Relaxed structures: Hf2NbTi2C5

Biaxial strain was applied to Hf2NbTi2C5 in the (001) plane. Positive strain is tensile. Indices refer to the conventional cell of the ordered crystal (Imm2). The atoms and the rest of the lattice relaxed, so that the only stress is the imposed one.

Hf2NbTi2C5 (Imm2), relaxed in r2SCAN (VASP):
{"group": "Imm2", "cell": {"a": 3.174, "b": 4.496, "c": 15.856}, "sites": [["C", "2b", 0, 0.5, 0.2048], ["C", "2b", 0, 0.5, 0.3956], ["C", "2b", 0, 0.5, 0.6035], ["C", "2b", 0, 0.5, 0.7981], ["C", "2b", 0, 0.5, 0.9975], ["Hf", "2a", 0, 0, 0.6031], ["Hf", "2a", 0, 0, 0.9998], ["Nb", "2a", 0, 0, 0.3962], ["Ti", "2a", 0, 0, 0.2027], ["Ti", "2a", 0, 0, 0.7986]]}

Hf2NbTi2C5 (Imm2), -1% biaxial strain in the (001) plane, relaxed in r2SCAN (VASP):
{"group": "Imm2", "cell": {"a": 3.142, "b": 4.451, "c": 15.934}, "sites": [["C", "2b", 0, 0.5, 0.2049], ["C", "2b", 0, 0.5, 0.3955], ["C", "2b", 0, 0.5, 0.6036], ["C", "2b", 0, 0.5, 0.798], ["C", "2b", 0, 0.5, 0.9975], ["Hf", "2a", 0, 0, 0.6032], ["Hf", "2a", 0, 0, 0.9997], ["Nb", "2a", 0, 0, 0.3961], ["Ti", "2a", 0, 0, 0.2028], ["Ti", "2a", 0, 0, 0.7986]]}

Hf2NbTi2C5 (Imm2), -1% biaxial strain in the (001) plane, relaxed in PBEsol (VASP):
{"group": "Imm2", "cell": {"a": 3.12, "b": 4.42, "c": 15.819}, "sites": [["C", "2b", 0, 0.5, 0.2053], ["C", "2b", 0, 0.5, 0.3951], ["C", "2b", 0, 0.5, 0.6041], ["C", "2b", 0, 0.5, 0.7978], ["C", "2b", 0, 0.5, 0.9973], ["Hf", "2a", 0, 0, 0.6032], ["Hf", "2a", 0, 0, 0.9996], ["Nb", "2a", 0, 0, 0.3961], ["Ti", "2a", 0, 0, 0.2028], ["Ti", "2a", 0, 0, 0.7987]]}

Hf2NbTi2C5 (Imm2), +1% biaxial strain in the (001) plane, relaxed in r2SCAN (VASP):
{"group": "Imm2", "cell": {"a": 3.206, "b": 4.541, "c": 15.781}, "sites": [["C", "2b", 0, 0.5, 0.2047], ["C", "2b", 0, 0.5, 0.3957], ["C", "2b", 0, 0.5, 0.6035], ["C", "2b", 0, 0.5, 0.7982], ["C", "2b", 0, 0.5, 0.9975], ["Hf", "2a", 0, 0, 0.603], ["Hf", "2a", 0, 0, 0.9999], ["Nb", "2a", 0, 0, 0.3962], ["Ti", "2a", 0, 0, 0.2026], ["Ti", "2a", 0, 0, 0.7987]]}

Hf2NbTi2C5 (Imm2), +1% biaxial strain in the (001) plane, relaxed in PBEsol (VASP):
{"group": "Imm2", "cell": {"a": 3.183, "b": 4.509, "c": 15.657}, "sites": [["C", "2b", 0, 0.5, 0.2052], ["C", "2b", 0, 0.5, 0.3953], ["C", "2b", 0, 0.5, 0.6039], ["C", "2b", 0, 0.5, 0.798], ["C", "2b", 0, 0.5, 0.9973], ["Hf", "2a", 0, 0, 0.603], ["Hf", "2a", 0, 0, 0.9997], ["Nb", "2a", 0, 0, 0.3961], ["Ti", "2a", 0, 0, 0.2026], ["Ti", "2a", 0, 0, 0.7989]]}

Hf2NbTi2C5 (Imm2), +2% biaxial strain in the (001) plane, relaxed in r2SCAN (VASP):
{"group": "Imm2", "cell": {"a": 3.238, "b": 4.586, "c": 15.709}, "sites": [["C", "2b", 0, 0.5, 0.2046], ["C", "2b", 0, 0.5, 0.3958], ["C", "2b", 0, 0.5, 0.6034], ["C", "2b", 0, 0.5, 0.7983], ["C", "2b", 0, 0.5, 0.9975], ["Hf", "2a", 0, 0, 0.6029], ["Hf", "2a", 0, 0, 0.9999], ["Nb", "2a", 0, 0, 0.3962], ["Ti", "2a", 0, 0, 0.2025], ["Ti", "2a", 0, 0, 0.7988]]}

Hf2NbTi2C5 (Imm2), +2% biaxial strain in the (001) plane, relaxed in PBEsol (VASP):
{"group": "Imm2", "cell": {"a": 3.214, "b": 4.554, "c": 15.581}, "sites": [["C", "2b", 0, 0.5, 0.2051], ["C", "2b", 0, 0.5, 0.3954], ["C", "2b", 0, 0.5, 0.6039], ["C", "2b", 0, 0.5, 0.7981], ["C", "2b", 0, 0.5, 0.9973], ["Hf", "2a", 0, 0, 0.6028], ["Hf", "2a", 0, 0, 0.9998], ["Nb", "2a", 0, 0, 0.3962], ["Ti", "2a", 0, 0, 0.2025], ["Ti", "2a", 0, 0, 0.799]]}

Hf2NbTi2C5 (Imm2), +2% biaxial strain in the (001) plane, other dimensions held, relaxed in r2SCAN (VASP):
{"group": "Imm2", "cell": {"a": 3.238, "b": 4.586, "c": 15.856}, "sites": [["C", "2b", 0, 0.5, 0.2046], ["C", "2b", 0, 0.5, 0.3959], ["C", "2b", 0, 0.5, 0.6033], ["C", "2b", 0, 0.5, 0.7985], ["C", "2b", 0, 0.5, 0.9975], ["Hf", "2a", 0, 0, 0.6029], ["Hf", "2a", 0, 0, 0.9999], ["Nb", "2a", 0, 0, 0.3962], ["Ti", "2a", 0, 0, 0.2026], ["Ti", "2a", 0, 0, 0.7988]]}

Hf2NbTi2C5 (Imm2), +2% biaxial strain in the (001) plane, other dimensions held, relaxed in PBEsol (VASP):
{"group": "Imm2", "cell": {"a": 3.214, "b": 4.554, "c": 15.736}, "sites": [["C", "2b", 0, 0.5, 0.205], ["C", "2b", 0, 0.5, 0.3955], ["C", "2b", 0, 0.5, 0.6037], ["C", "2b", 0, 0.5, 0.7982], ["C", "2b", 0, 0.5, 0.9973], ["Hf", "2a", 0, 0, 0.6029], ["Hf", "2a", 0, 0, 0.9997], ["Nb", "2a", 0, 0, 0.3962], ["Ti", "2a", 0, 0, 0.2026], ["Ti", "2a", 0, 0, 0.7989]]}
